Ta3Zr2C5 (I4/mmm)

This crystal was derived from Ta3Ti2C5 (I4/mmm; itself made from TaC by substitution) by replacing Ti by Zr.

r2SCAN: meta-GGA DFT (VASP), gave the structure
PBEsol: plane-wave DFT (VASP), relaxed for itself
PET-MAD-S 1.6: machine-learned potential, relaxed for itself

Computing times, on virtual CPUs of a shared Intel Xeon server
Method | k-points | One run
r2SCAN (VASP) | 11×11×11 | 3.4 min on 4 CPUs
PBEsol (VASP) | 11×11×11 | 2.9 min on 2 CPUs
LAK (VASP) | 11×11×11 | 4.5 min on 4 CPUs
PET-MAD-S 1.6 | n/a | under 1 s on 1 CPU
One run is the wall time to compute the 10-atom cell from scratch, at fixed geometry with those k-points, plus any analysis of its bands, orbitals and charges, which differs between methods.

The formation energy's elemental references include diamond-cubic C. The density of states is a broadened average over interpolated bands, and can be 20% or more from the value at the Fermi level itself.

The crystal is tetragonal (I4/mmm). Its primitive cell in JSON:
{"lattice_angstrom": [[0.0, -3.2266, 0.0], [-3.2266, 0.0, 0.0], [1.6133, -1.6133, -11.387]], "species": ["C", "C", "C", "C", "C", "Zr", "Zr", "Ta", "Ta", "Ta"], "fractional": [[0.5, 0.5, 0.0], [0.903, 0.097, 0.194], [0.3039, 0.6961, 0.3921], [0.6961, 0.3039, 0.6079], [0.097, 0.903, 0.806], [0.8014, 0.1986, 0.3972], [0.1986, 0.8014, 0.6028], [0.5988, 0.4012, 0.8025], [0.0, 0.0, 0.0], [0.4012, 0.5988, 0.1975]]}

Formation energy (eV/atom): r2SCAN gives −0.857, PBEsol gives −0.771, PET-MAD-S 1.6 gives −0.855
Volume per atom (Å³): r2SCAN gives 11.85, PBEsol gives 11.61, PET-MAD-S 1.6 gives 11.87
Bulk modulus (GPa): PET-MAD-S 1.6 gives 236
Density of states at E_F (states/eV per atom): r2SCAN gives 0.28, PBEsol gives 0.30

It has no band gap in r2SCAN, and the states at the Fermi level are mainly Ta d and C p.

At 0 K, PET-MAD-S 1.6 finds no imaginary vibration in a supercell of 40 atoms.